Relaxed structures: In3P2As

One point defect at a time was put into In3P2As: As vacancy; In vacancy (next to 4 P); O interstitial. The perfect cell has 30 atoms. Its lattice was held, and the atoms relaxed.

A neutral As vacancy in In3P2As (I-4m2), 30-atom cell, relaxed in PBE (VASP):
{"group": "I-4", "cell": {"a": 9.547, "c": 18.072}, "sites": [["As", "8g", 0.121, 0.8054, 0.7465], ["In", "2b", 0, 0, 0.5], ["In", "4e", 0, 0, 0.1664], ["In", "8g", 0.0816, 0.3381, 0.3363], ["In", "8g", 0.0945, 0.296, 0.6641], ["In", "8g", 0.1044, 0.2967, 0.9971], ["P", "4f", 0, 0.5, 0.5827], ["P", "8g", 0.0926, 0.7988, 0.0829], ["P", "8g", 0.1003, 0.7981, 0.4185]]}

A neutral In vacancy (next to 4 P) in In3P2As (I-4m2), 30-atom cell, spin-polarized, relaxed in PBE (VASP):
{"group": "I-4", "cell": {"a": 9.547, "c": 18.072}, "sites": [["As", "2d", 0, 0.5, 0.75], ["As", "8g", 0.1016, 0.7987, 0.2497], ["In", "4e", 0, 0, 0.3369], ["In", "8g", 0.0937, 0.2962, 0.8407], ["In", "8g", 0.1014, 0.2944, 0.1591], ["In", "8g", 0.1045, 0.3022, 0.5023], ["P", "4f", 0, 0.5, 0.0811], ["P", "8g", 0.0944, 0.8123, 0.925], ["P", "8g", 0.1003, 0.7996, 0.5816]]}

A neutral O interstitial in In3P2As (I-4m2), 30-atom cell, relaxed in PBE (VASP):
31
Lattice="-8.5388 4.2694 0 -4.2694 -8.5388 0 -2.1347 6.4041 9.0361" pbc="T T T"
In -8.476 -4.394 0.152
P -4.226 -6.357 1.366
P -8.557 -2.146 1.442
P -4.28 -2.13 1.423
P -8.597 2.108 1.436
P -4.246 2.042 1.576
In -10.688 -2.107 2.908
In -6.406 -2.106 2.879
In -10.714 2.143 2.915
In -6.476 2.179 2.9
In -2.027 2.201 2.876
As -6.515 0.038 4.443
As -10.6 4.343 4.392
As -6.408 -4.218 4.473
As -10.719 0.019 4.497
As -6.459 4.306 4.493
In -4.286 0.518 5.707
In -4.293 4.437 6.022
In -12.843 -0.039 6.091
In -8.6 0.067 6.087
In -8.588 4.27 6.104
O -12.357 3.286 7.076
P -4.279 2.339 7.49
P -4.301 6.496 7.549
P -8.583 2.156 7.575
P -8.561 6.384 7.561
P -12.743 1.917 7.773
In -6.402 2.175 8.945
In -10.71 6.376 8.983
In -6.423 6.413 9.021
In -2.184 6.38 9.031
